Relaxed structures: Zr4Co7Si6

In Zr4Co7Si6, one Zr atom in 8 was replaced by Hf or W. All runs used one cell of 34 atoms, in which the atoms and the lattice relaxed.

Hf substituting for Zr in Zr4Co7Si6 (Im-3m), 1 in 8, relaxed in r2SCAN (VASP):
{"group": "R-3m", "cell": {"a": 10.866, "c": 13.321}, "sites": [["Co", "6c", 0, 0, 0.2502], ["Co", "18f", 0, 0.2505, 0], ["Co", "18g", 0, 0.2488, 0.5], ["Hf", "3b", 0, 0, 0.5], ["Si", "18h", 0.1085, 0.2169, 0.641], ["Si", "18h", 0.1093, 0.2185, 0.1409], ["Zr", "3a", 0, 0, 0], ["Zr", "9d", 0, 0.5, 0.5], ["Zr", "9e", 0, 0.5, 0]]}

Hf substituting for Zr in Zr4Co7Si6 (Im-3m), 1 in 8, relaxed in PBEsol (VASP):
{"group": "R-3m", "cell": {"a": 10.817, "c": 13.259}, "sites": [["Co", "6c", 0, 0, 0.25], ["Co", "18f", 0, 0.2504, 0], ["Co", "18g", 0, 0.2489, 0.5], ["Hf", "3b", 0, 0, 0.5], ["Si", "18h", 0.1079, 0.2157, 0.6418], ["Si", "18h", 0.1085, 0.217, 0.1416], ["Zr", "3a", 0, 0, 0], ["Zr", "9d", 0, 0.5, 0.5], ["Zr", "9e", 0, 0.5, 0]]}

W substituting for Zr in Zr4Co7Si6 (Im-3m), 1 in 8, spin-polarized, relaxed in r2SCAN (VASP):
{"group": "R-3m", "cell": {"a": 10.832, "c": 13.28}, "sites": [["Co", "6c", 0, 0, 0.2498], ["Co", "18f", 0, 0.2508, 0], ["Co", "18g", 0, 0.2474, 0.5], ["Si", "18h", 0.1051, 0.2102, 0.6393], ["Si", "18h", 0.1096, 0.2192, 0.1409], ["W", "3b", 0, 0, 0.5], ["Zr", "3a", 0, 0, 0], ["Zr", "9d", 0, 0.5, 0.5], ["Zr", "9e", 0, 0.5, 0]]}

W substituting for Zr in Zr4Co7Si6 (Im-3m), 1 in 8, spin-polarized, relaxed in PBEsol (VASP):
{"group": "R-3m", "cell": {"a": 10.774, "c": 13.212}, "sites": [["Co", "6c", 0, 0, 0.2485], ["Co", "18f", 0, 0.2513, 0], ["Co", "18g", 0, 0.2476, 0.5], ["Si", "18h", 0.1043, 0.2085, 0.6396], ["Si", "18h", 0.1089, 0.2179, 0.1409], ["W", "3b", 0, 0, 0.5], ["Zr", "3a", 0, 0, 0], ["Zr", "9d", 0, 0.5, 0.5], ["Zr", "9e", 0, 0.5, 0]]}
